Relaxed structures: CsRbAgSb

In CsRbAgSb, a fraction x of the Rb atoms was replaced by K. Every composition used one cell of 8 atoms with 2 of these sites, and the atoms and the lattice relaxed.

CsRbAgSb (Ama2), relaxed in HSE06 (our DFT code):
{"group": "Ama2", "cell": {"a": 6.757, "b": 8.562, "c": 11.376}, "sites": [["Ag", "4a", 0, 0, 0.3272], ["Cs", "4b", 0.25, 0.3495, 0.5], ["Rb", "4b", 0.25, 0.3485, 0.1628], ["Sb", "4b", 0.25, 0.2529, 0.8334]]}

CsRbAgSb (Ama2), relaxed in vdW-DF3-opt2 (Quantum ESPRESSO):
{"group": "Ama2", "cell": {"a": 6.617, "b": 8.391, "c": 11.165}, "sites": [["Ag", "4a", 0, 0, 0.3255], ["Cs", "4b", 0.25, 0.3473, 0.502], ["Rb", "4b", 0.25, 0.3461, 0.1621], ["Sb", "4b", 0.25, 0.2451, 0.8338]]}

CsRbAgSb (Ama2), relaxed in r2SCANh (VASP):
{"group": "Ama2", "cell": {"a": 6.719, "b": 8.491, "c": 11.347}, "sites": [["Ag", "4a", 0, 0, 0.3264], ["Cs", "4b", 0.25, 0.3475, 0.4998], ["Rb", "4b", 0.25, 0.3461, 0.1639], ["Sb", "4b", 0.25, 0.2523, 0.8333]]}

CsRbAgSb (Ama2), relaxed in LDA (SIESTA):
{"group": "Ama2", "cell": {"a": 6.326, "b": 8.265, "c": 10.875}, "sites": [["Ag", "4a", 0, 0, 0.3258], ["Cs", "4b", 0.25, 0.3478, 0.5029], ["Rb", "4b", 0.25, 0.3457, 0.1611], ["Sb", "4b", 0.25, 0.24, 0.8337]]}

Cs2KRbAg2Sb2 (Pm), relaxed in PBEsol (our DFT code):
{"group": "Pm", "cell": {"a": 6.82, "b": 6.511, "c": 7.075, "beta": 106.02}, "sites": [["Ag", "2c", 0.3241, 0.2532, 0.6754], ["Cs", "1a", 0.8585, 0, 0.8441], ["Cs", "1b", 0.1499, 0.5, 0.1587], ["K", "1a", 0.512, 0, 0.1704], ["Rb", "1b", 0.8041, 0.5, 0.4932], ["Sb", "1a", 0.0902, 0, 0.4093], ["Sb", "1b", 0.5839, 0.5, 0.9265]]}

Cs2KRbAg2Sb2 (Pm), relaxed in r2SCAN (our DFT code):
{"group": "Pm", "cell": {"a": 6.889, "b": 6.649, "c": 7.201, "beta": 105.99}, "sites": [["Ag", "2c", 0.3238, 0.2536, 0.6752], ["Cs", "1a", 0.8585, 0, 0.8436], ["Cs", "1b", 0.1488, 0.5, 0.1614], ["K", "1a", 0.5147, 0, 0.1679], ["Rb", "1b", 0.8033, 0.5, 0.493], ["Sb", "1a", 0.0944, 0, 0.412], ["Sb", "1b", 0.5795, 0.5, 0.9248]]}

Cs2KRbAg2Sb2 (Pm), relaxed in vdW-DF3-opt2 (Quantum ESPRESSO):
{"group": "Pm", "cell": {"a": 6.792, "b": 6.562, "c": 7.091, "beta": 105.78}, "sites": [["Ag", "2c", 0.3232, 0.2522, 0.6758], ["Cs", "1a", 0.8601, 0, 0.8426], ["Cs", "1b", 0.1516, 0.5, 0.1597], ["K", "1a", 0.5133, 0, 0.1712], ["Rb", "1b", 0.8019, 0.5, 0.4939], ["Sb", "1a", 0.0872, 0, 0.4051], ["Sb", "1b", 0.5862, 0.5, 0.9291]]}

Cs2KRbAg2Sb2 (Pm), relaxed in r2SCANh (VASP):
{"group": "Pm", "cell": {"a": 6.888, "b": 6.644, "c": 7.195, "beta": 105.93}, "sites": [["Ag", "2c", 0.3242, 0.2529, 0.675], ["Cs", "1a", 0.8587, 0, 0.8447], ["Cs", "1b", 0.1478, 0.5, 0.1604], ["K", "1a", 0.516, 0, 0.1701], ["Rb", "1b", 0.803, 0.5, 0.4919], ["Sb", "1a", 0.0945, 0, 0.4125], ["Sb", "1b", 0.5784, 0.5, 0.9236]]}

Cs2KRbAg2Sb2 (Pm), relaxed in LDA (SIESTA):
{"group": "Pm", "cell": {"a": 6.64, "b": 6.266, "c": 6.95, "beta": 105.17}, "sites": [["Ag", "2c", 0.3224, 0.2555, 0.6751], ["Cs", "1a", 0.8624, 0, 0.8424], ["Cs", "1b", 0.1518, 0.5, 0.1575], ["K", "1a", 0.5123, 0, 0.1713], ["Rb", "1b", 0.801, 0.5, 0.4948], ["Sb", "1a", 0.0828, 0, 0.4016], ["Sb", "1b", 0.5918, 0.5, 0.9354]]}

CsKAgSb (Ama2), relaxed in vdW-DF3-opt2 (Quantum ESPRESSO):
{"group": "Ama2", "cell": {"a": 6.527, "b": 8.349, "c": 10.957}, "sites": [["Ag", "4a", 0, 0, 0.3218], ["Cs", "4b", 0.25, 0.3474, 0.5027], ["K", "4b", 0.25, 0.346, 0.1633], ["Sb", "4b", 0.25, 0.2422, 0.8356]]}

CsKAgSb (Ama2), relaxed in LDA (SIESTA):
{"group": "Ama2", "cell": {"a": 6.229, "b": 8.235, "c": 10.682}, "sites": [["Ag", "4a", 0, 0, 0.3225], ["Cs", "4b", 0.25, 0.3489, 0.5039], ["K", "4b", 0.25, 0.346, 0.162], ["Sb", "4b", 0.25, 0.2372, 0.835]]}
